Relaxed structures: MgPb3S4

In MgPb3S4, one S atom in 24 (site 4 of 5) was replaced by P or As. All runs used one cell of 48 atoms, in which the atoms and the lattice relaxed.

MgPb3S4 (C2/m), relaxed in PBEsol:
{"group": "C2/m", "cell": {"a": 6.957, "b": 4.032, "c": 27.0, "beta": 95.06}, "sites": [["Mg", "4i", 0.1851, 0.5, 0.0527], ["Pb", "4i", 0.058, 0, 0.1706], ["Pb", "4i", 0.065, 0.5, 0.6976], ["Pb", "4i", 0.1883, 0, 0.5659], ["S", "2a", 0, 0, 0], ["S", "2d", 0, 0.5, 0.5], ["S", "4i", 0.1236, 0, 0.3681], ["S", "4i", 0.1307, 0.5, 0.8973], ["S", "4i", 0.2469, 0.5, 0.2362]]}

MgPb3S4 (C2/m), relaxed in r2SCAN:
{"group": "C2/m", "cell": {"a": 7.047, "b": 4.069, "c": 27.266, "beta": 94.94}, "sites": [["Mg", "4i", 0.1843, 0.5, 0.0526], ["Pb", "4i", 0.057, 0, 0.1705], ["Pb", "4i", 0.0658, 0.5, 0.6977], ["Pb", "4i", 0.1886, 0, 0.5659], ["S", "2a", 0, 0, 0], ["S", "2d", 0, 0.5, 0.5], ["S", "4i", 0.1228, 0, 0.3682], ["S", "4i", 0.1323, 0.5, 0.8973], ["S", "4i", 0.2455, 0.5, 0.2364]]}

MgPb3S4 (C2/m), relaxed in HSE06:
{"group": "C2/m", "cell": {"a": 7.048, "b": 4.069, "c": 27.162, "beta": 94.97}, "sites": [["Mg", "4i", 0.1842, 0.5, 0.0525], ["Pb", "4i", 0.0567, 0, 0.1703], ["Pb", "4i", 0.066, 0.5, 0.6978], ["Pb", "4i", 0.1886, 0, 0.5659], ["S", "2a", 0, 0, 0], ["S", "2d", 0, 0.5, 0.5], ["S", "4i", 0.1227, 0, 0.3681], ["S", "4i", 0.1325, 0.5, 0.8973], ["S", "4i", 0.2454, 0.5, 0.2362]]}

P substituting for S (site 4 of 5) in MgPb3S4 (C2/m), 1 in 24, relaxed in PBEsol:
48
Lattice="-6.0417 -3.4882 0.0025 6.0347 -3.4761 -0.0013 2.0054 1.1578 26.88" pbc="T T T"
S -6.039 -3.487 0.014
S -2.018 -3.487 0.014
S 2.006 -3.48 0.012
Mg -4.054 -2.34 1.419
Mg 0.028 -2.336 1.419
Mg 4.026 -2.284 1.418
S -0.001 -4.642 2.786
P -2.009 -1.16 2.827
S 2.014 -1.156 2.784
Pb 2.076 -3.517 4.52
Pb -2.015 -3.408 4.521
Pb -0.065 -0.037 4.521
S -4.018 -2.32 6.39
S -0.008 -2.315 6.388
S 4.026 -2.325 6.387
Pb -0.006 -4.643 8.099
Pb -2.015 -1.164 8.083
Pb 2.011 -1.16 8.098
S -2.017 -3.484 9.927
S 2.009 -3.481 9.926
S 0 0 9.924
Pb -4.031 -2.327 11.65
Pb -0.006 -2.323 11.648
Pb 4.02 -2.32 11.646
S -0.008 -4.645 13.465
S -2.018 -1.165 13.463
S 2.008 -1.161 13.464
Pb -2.022 -3.487 15.194
Pb 2.004 -3.483 15.193
Pb -0.006 -0.003 15.193
S -4.036 -2.33 17.002
S -0.009 -2.325 17.001
S 4.017 -2.321 16.999
Pb -0.012 -4.647 18.738
Pb -2.022 -1.168 18.738
Pb 2.004 -1.163 18.737
S -2.026 -3.49 20.541
S 1.999 -3.486 20.54
S -0.011 -0.006 20.542
Pb -4.039 -2.332 22.285
Pb -0.013 -2.327 22.284
Pb 4.013 -2.323 22.282
S -0.018 -4.652 24.134
S -2.024 -1.169 24.132
S 1.997 -1.165 24.132
Mg -2.028 -3.491 25.451
Mg 1.998 -3.487 25.45
Mg -0.011 -0.006 25.461

P substituting for S (site 4 of 5) in MgPb3S4 (C2/m), 1 in 24, relaxed in r2SCAN:
48
Lattice="-6.0914 -3.5169 0.0011 6.0872 -3.5096 -0.0006 2.0266 1.1701 27.2642" pbc="T T T"
S -6.088 -3.515 0.027
S -2.031 -3.516 0.028
S 2.027 -3.511 0.027
Mg -4.091 -2.362 1.412
Mg 0.029 -2.359 1.412
Mg 4.059 -2.305 1.411
S 0 -4.683 2.818
S 2.031 -1.168 2.818
P -2.026 -1.17 2.88
Pb 2.1 -3.552 4.558
Pb -2.03 -3.432 4.559
Pb -0.069 -0.04 4.559
S 4.062 -2.359 6.495
S -4.041 -2.333 6.496
S -0.016 -2.33 6.496
Pb -0.002 -4.684 8.192
Pb -2.031 -1.172 8.179
Pb 2.03 -1.17 8.192
S -2.031 -3.518 10.086
S 2.025 -3.51 10.085
S 0.004 0.003 10.084
Pb -4.062 -2.345 11.799
Pb -0.003 -2.342 11.797
Pb 4.057 -2.341 11.797
S -0.004 -4.685 13.675
S -2.032 -1.173 13.679
S 2.028 -1.171 13.675
Pb -2.035 -3.516 15.399
Pb 2.025 -3.514 15.399
Pb -0.003 -0.002 15.399
S -4.064 -2.347 17.265
S -0.005 -2.344 17.264
S 4.055 -2.342 17.264
Pb -0.007 -4.687 18.997
Pb -2.035 -1.175 18.997
Pb 2.025 -1.173 18.996
S -2.037 -3.518 20.854
S 2.022 -3.515 20.853
S -0.005 -0.003 20.855
Pb -4.067 -2.348 22.595
Pb -0.007 -2.345 22.595
Pb 4.053 -2.343 22.594
S -0.01 -4.69 24.5
S -2.036 -1.175 24.499
S 2.021 -1.173 24.499
Mg -2.039 -3.518 25.798
Mg 2.021 -3.516 25.798
Mg -0.007 -0.004 25.808

P substituting for S (site 4 of 5) in MgPb3S4 (C2/m), 1 in 24, relaxed in HSE06:
48
Lattice="-6.071 -3.5051 -0.0017 6.0791 -3.5191 0.0009 2.0294 1.1717 27.2023" pbc="T T T"
S -6.067 -3.503 0.021
S -2.02 -3.516 0.018
S 2.024 -3.511 0.019
Mg -4.077 -2.354 1.403
Mg 0.031 -2.359 1.402
Mg 4.051 -2.312 1.403
S -0.001 -4.683 2.809
S 2.023 -1.179 2.81
P -2.035 -1.175 2.855
Pb 2.105 -3.561 4.535
Pb -2.023 -3.421 4.534
Pb -0.078 -0.045 4.531
S 4.045 -2.369 6.486
S -4.034 -2.329 6.484
S -0.021 -2.336 6.485
Pb -2.023 -1.168 8.144
Pb 0.005 -4.684 8.161
Pb 2.025 -1.173 8.161
S -2.023 -3.517 10.069
S 2.022 -3.513 10.07
S 0.002 0.001 10.076
Pb -4.045 -2.335 11.762
Pb 0.003 -2.34 11.764
Pb 4.054 -2.346 11.765
S 0.006 -4.683 13.654
S -2.021 -1.167 13.658
S 2.027 -1.172 13.655
Pb -2.017 -3.508 15.363
Pb 2.033 -3.512 15.364
Pb 0.004 0.003 15.364
S -4.041 -2.333 17.231
S 0.008 -2.339 17.232
S 4.057 -2.343 17.232
Pb 0.011 -4.679 18.957
Pb -2.018 -1.165 18.958
Pb 2.033 -1.17 18.958
S -2.011 -3.505 20.808
S 2.038 -3.508 20.808
S 0.009 0.005 20.813
Pb -4.039 -2.332 22.549
Pb 0.011 -2.335 22.55
Pb 4.062 -2.342 22.551
S 0.02 -4.679 24.437
S -2.009 -1.16 24.437
S 2.037 -1.162 24.438
Mg -2.009 -3.504 25.744
Mg 2.04 -3.508 25.744
Mg 0.011 0.007 25.752

As substituting for S (site 4 of 5) in MgPb3S4 (C2/m), 1 in 24, relaxed in PBEsol:
48
Lattice="-6.0513 -3.4937 0.0016 6.0462 -3.4849 -0.0008 2.0119 1.1616 26.8904" pbc="T T T"
Mg -4.129 -2.384 1.399
Mg 0.099 -2.38 1.403
Mg 4.035 -2.209 1.402
S -0.001 -4.651 2.797
As -2.012 -1.162 2.783
S 2.018 -1.16 2.796
Pb 2.061 -3.513 4.554
Pb -2.017 -3.437 4.554
Pb -0.044 -0.026 4.555
S -4.026 -2.325 6.411
S -0.006 -2.321 6.409
S 4.033 -2.33 6.408
Pb -0.004 -4.652 8.126
Pb -2.018 -1.165 8.104
Pb 2.015 -1.162 8.125
S -2.019 -3.489 9.943
S 2.015 -3.489 9.943
S -0.001 -0.001 9.94
Pb -4.036 -2.33 11.666
Pb -0.004 -2.327 11.664
Pb 4.029 -2.325 11.663
S -0.006 -4.653 13.476
S -2.019 -1.166 13.473
S 2.014 -1.163 13.476
Pb -2.023 -3.493 15.203
Pb 2.01 -3.49 15.202
Pb -0.004 -0.002 15.202
S -4.039 -2.332 17.007
S -0.005 -2.329 17.006
S 4.027 -2.325 17.005
Pb -0.008 -4.655 18.74
Pb -2.023 -1.168 18.741
Pb 2.011 -1.165 18.739
S -2.025 -3.494 20.54
S 2.008 -3.492 20.539
S -0.007 -0.004 20.542
Pb -4.042 -2.334 22.28
Pb -0.008 -2.329 22.279
Pb 4.025 -2.328 22.278
S -0.012 -4.663 24.128
S -2.021 -1.167 24.126
S 2.002 -1.164 24.127
Mg -2.026 -3.495 25.435
Mg 2.007 -3.492 25.434
Mg -0.007 -0.004 25.46
S -4.038 -2.331 26.884
S -0.011 -2.332 26.882
S 4.021 -2.329 26.882

As substituting for S (site 4 of 5) in MgPb3S4 (C2/m), 1 in 24, relaxed in r2SCAN:
48
Lattice="-6.098 -3.5207 0.0001 6.0979 -3.5206 -0.0001 2.0322 1.1733 27.2773" pbc="T T T"
S -6.093 -3.518 0.01
S -2.033 -3.525 0.01
S 2.028 -3.519 0.01
Mg -4.159 -2.401 1.397
Mg 0.094 -2.401 1.398
Mg 4.065 -2.239 1.397
S 0 -4.694 2.827
As -2.032 -1.173 2.845
S 2.032 -1.174 2.827
Pb -2.032 -3.466 4.594
Pb 2.08 -3.548 4.594
Pb -0.047 -0.027 4.594
S 4.065 -2.365 6.512
S -4.05 -2.338 6.512
S -0.016 -2.338 6.512
Pb 0 -4.694 8.223
Pb -2.033 -1.174 8.196
Pb 2.033 -1.174 8.223
S -2.033 -3.523 10.097
S 2.03 -3.52 10.097
S 0.002 0.001 10.097
Pb -4.064 -2.347 11.815
Pb -0.001 -2.347 11.815
Pb 4.065 -2.348 11.815
S 0 -4.695 13.684
S -2.033 -1.174 13.687
S 2.032 -1.174 13.684
Pb -2.033 -3.521 15.41
Pb 2.032 -3.521 15.41
Pb 0 0 15.409
S -4.065 -2.347 17.27
S 0 -2.348 17.27
S 4.064 -2.347 17.27
Pb 0 -4.694 19.001
Pb -2.034 -1.174 19.002
Pb 2.033 -1.174 19.001
S -2.033 -3.521 20.855
S 2.032 -3.521 20.855
S -0.001 0 20.86
Pb -4.067 -2.348 22.593
Pb 0 -2.346 22.593
Pb 4.066 -2.348 22.593
S 0 -4.699 24.498
S -2.029 -1.171 24.498
S 2.028 -1.171 24.498
Mg -2.033 -3.521 25.787
Mg 2.032 -3.521 25.787
Mg 0 0 25.808

As substituting for S (site 4 of 5) in MgPb3S4 (C2/m), 1 in 24, relaxed in HSE06:
48
Lattice="-6.0826 -3.5118 -0.0015 6.0902 -3.5249 0.0007 2.0325 1.1735 27.2087" pbc="T T T"
S -6.073 -3.506 0.001
S -2.02 -3.526 -0.003
S 2.026 -3.511 -0.002
Mg -4.155 -2.399 1.394
Mg 0.099 -2.404 1.388
Mg 4.058 -2.237 1.389
S -0.002 -4.69 2.819
As -2.041 -1.178 2.81
S 2.028 -1.182 2.82
Pb 2.088 -3.554 4.57
Pb -2.026 -3.452 4.569
Pb -0.056 -0.032 4.56
S 4.053 -2.37 6.504
S -4.043 -2.334 6.505
S -0.019 -2.342 6.503
Pb 0.006 -4.691 8.191
Pb -2.024 -1.169 8.154
Pb 2.031 -1.174 8.192
S -2.028 -3.523 10.082
S 2.026 -3.52 10.082
S 0.001 0.001 10.091
Pb 4.062 -2.35 11.781
Pb -4.051 -2.339 11.778
Pb 0.003 -2.344 11.781
S 0.005 -4.692 13.66
S -2.025 -1.169 13.667
S 2.029 -1.175 13.661
Pb -2.022 -3.514 15.372
Pb 2.036 -3.519 15.373
Pb 0.004 0.002 15.372
S -4.049 -2.338 17.233
S 0.006 -2.345 17.233
S 4.062 -2.347 17.234
Pb 0.01 -4.687 18.958
Pb -2.024 -1.168 18.959
Pb 2.036 -1.173 18.959
S -2.016 -3.512 20.802
S 2.04 -3.515 20.803
S 0.008 0.004 20.812
Pb -4.049 -2.338 22.543
Pb 0.009 -2.34 22.543
Pb 4.068 -2.347 22.544
S 0.019 -4.693 24.428
S -2.01 -1.161 24.428
S 2.036 -1.162 24.428
Mg -2.016 -3.511 25.728
Mg 2.042 -3.515 25.729
Mg 0.009 0.005 25.746
